Relaxed structures: NbSi2C3

In NbSi2C3, one C atom in 12 (site 2 of 4) was replaced by B, N or P. All runs used one cell of 24 atoms, in which the atoms and the lattice relaxed.

NbSi2C3 (R3), relaxed in PBE (Quantum ESPRESSO):
{"group": "R3", "cell": {"a": 5.525, "c": 15.975}, "sites": [["C", "3a", 0, 0, 0.0429], ["C", "3a", 0, 0, 0.3725], ["C", "3a", 0, 0, 0.6916], ["C", "9b", 0.0321, 0.3494, 0.8817], ["Nb", "3a", 0, 0, 0.5069], ["Nb", "3a", 0, 0, 0.8258], ["Si", "3a", 0, 0, 0.1656], ["Si", "9b", 0.0115, 0.3372, 0.9999]]}

NbSi2C3 (R3), relaxed in r2SCAN (VASP):
{"group": "R3", "cell": {"a": 5.522, "c": 15.942}, "sites": [["C", "3a", 0, 0, 0.043], ["C", "3a", 0, 0, 0.3723], ["C", "3a", 0, 0, 0.6903], ["C", "9b", 0.0353, 0.3509, 0.882], ["Nb", "3a", 0, 0, 0.508], ["Nb", "3a", 0, 0, 0.8254], ["Si", "3a", 0, 0, 0.1662], ["Si", "9b", 0.0126, 0.3379, 0.9996]]}

B substituting for C (site 2 of 4) in NbSi2C3 (R3), 1 in 12, relaxed in PBE (Quantum ESPRESSO):
24
Lattice="2.7883 -4.809 -0.0361 2.7506 4.7873 0.0111 -2.8106 -1.5368 10.7347" pbc="T T T"
Si 1.89 -3.175 -0.008
Si 4.577 -1.567 -0.015
Si 1.81 -0.017 0.03
C 2.76 1.626 0.474
C 2.768 -1.596 0.618
C -0.026 0.021 0.725
Nb 2.75 1.613 2.591
Nb 2.763 -1.593 2.744
Si -0.023 0.01 2.678
C 1.865 -3.341 3.43
C 1.697 0.061 3.441
C 1.938 3.279 3.483
Si 1.855 -3.245 5.322
Si 1.807 0.023 5.329
Si -0.88 -1.576 5.372
C 2.767 -1.602 5.745
C 0.023 -3.213 5.998
C 0.004 0.013 5.963
Nb 2.668 -1.568 7.902
Si -0.01 -3.196 7.97
Nb -0.009 0.109 8.091
C 1.687 -3.114 8.831
B -0.966 -1.673 8.78
C 1.921 0.093 8.846

N substituting for C (site 2 of 4) in NbSi2C3 (R3), 1 in 12, relaxed in PBE (Quantum ESPRESSO):
24
Lattice="2.7586 -4.8006 0.0658 2.7462 4.7934 -0.0458 -2.7125 -1.7173 10.5805" pbc="T T T"
Si 1.849 -0.134 0.033
C 2.755 1.533 0.325
C 2.769 -1.666 0.632
C 0.016 -0.049 0.66
Nb 2.758 1.573 2.49
Si 0.005 -0.024 2.629
Nb 2.776 -1.618 2.807
C 1.711 0.077 3.416
C 1.989 3.25 3.393
C 1.839 -3.374 3.452
Si 1.813 -3.247 5.331
Si -0.865 -1.549 5.343
Si 1.78 0.059 5.297
C 2.733 -1.574 5.681
C -0.006 0.039 5.93
C -0.013 -3.175 6.039
Nb 2.884 -1.659 7.798
Si 0.071 -3.346 7.977
Nb -0.091 -0.178 8.082
C 1.995 -0.071 8.642
C 1.784 -3.226 8.701
N -0.836 -2.005 8.805
Si -0.808 -4.957 10.589
Si 1.851 -3.335 10.593

P substituting for C (site 2 of 4) in NbSi2C3 (R3), 1 in 12, relaxed in PBE (Quantum ESPRESSO):
24
Lattice="2.8007 -4.8045 -0.0531 2.7953 4.8016 0.0162 -2.8684 -1.5224 10.9172" pbc="T T T"
Si 1.922 -3.196 0.01
Si 4.64 -1.586 0.003
Si 1.879 -0.036 0.263
C 2.83 1.612 0.54
C 2.833 -1.635 0.674
C -0.004 -0.014 0.778
Si -0.038 0.002 2.739
Nb 2.79 1.614 2.658
Nb 2.797 -1.571 2.831
C 1.856 -3.338 3.454
C 1.69 0.092 3.486
C 1.962 3.293 3.556
Si 1.851 -3.228 5.357
Si -0.917 -1.558 5.44
Si 1.802 0.049 5.37
C 2.766 -1.582 5.729
C -0.003 0.029 5.987
C 0.006 -3.212 6.082
Nb 2.395 -1.536 7.88
Si 0.055 -3.332 8.067
Nb 0.092 0.362 8.104
P -1.073 -1.571 8.883
C 1.637 -3.082 9.026
C 1.92 0.14 9.044

P substituting for C (site 2 of 4) in NbSi2C3 (R3), 1 in 12, relaxed in r2SCAN (VASP):
24
Lattice="2.7992 -4.7972 -0.0603 2.7989 4.7972 0.0179 -2.8812 -1.5118 10.8873" pbc="T T T"
Si 1.921 -3.185 -0.001
Si 4.628 -1.575 -0.002
Si 1.874 -0.033 0.24
C 2.827 1.614 0.514
C 2.823 -1.624 0.663
C -0.006 -0.009 0.776
Nb 2.794 1.616 2.641
Si -0.037 0.009 2.739
Nb 2.798 -1.562 2.837
C 1.853 -3.343 3.447
C 1.678 0.105 3.481
C 1.979 3.303 3.55
Si 1.859 -3.228 5.342
Si 1.804 0.054 5.348
Si -0.908 -1.552 5.417
C 2.775 -1.577 5.685
C 0.006 0.025 5.974
C 0.008 -3.207 6.069
Nb 2.379 -1.542 7.842
Si 0.035 -3.311 8.061
Nb 0.077 0.372 8.102
P -1.102 -1.57 8.849
C 1.601 -3.069 9.01
C 1.92 0.152 9.016
